Relaxed structures: LaTaO4

The crystal structure of LaTaO4 was changed from Pbca to P21/c or Cmc21. The composition was held, and the atoms and the lattice relaxed within each structure's symmetry.

LaTaO4 (Pbca), unstable to distortion according to a learned potential, relaxed in PBEsol:
{"group": "Pbca", "cell": {"a": 7.494, "b": 7.931, "c": 11.006}, "sites": [["La", "8c", 0.2439, 0.1268, 0.9732], ["O", "8c", 0.0041, 0.1263, 0.7553], ["O", "8c", 0.069, 0.6287, 0.4223], ["O", "8c", 0.0721, 0.1201, 0.421], ["O", "8c", 0.2497, 0.1261, 0.1918], ["Ta", "8c", 0.0006, 0.6187, 0.2493]]}
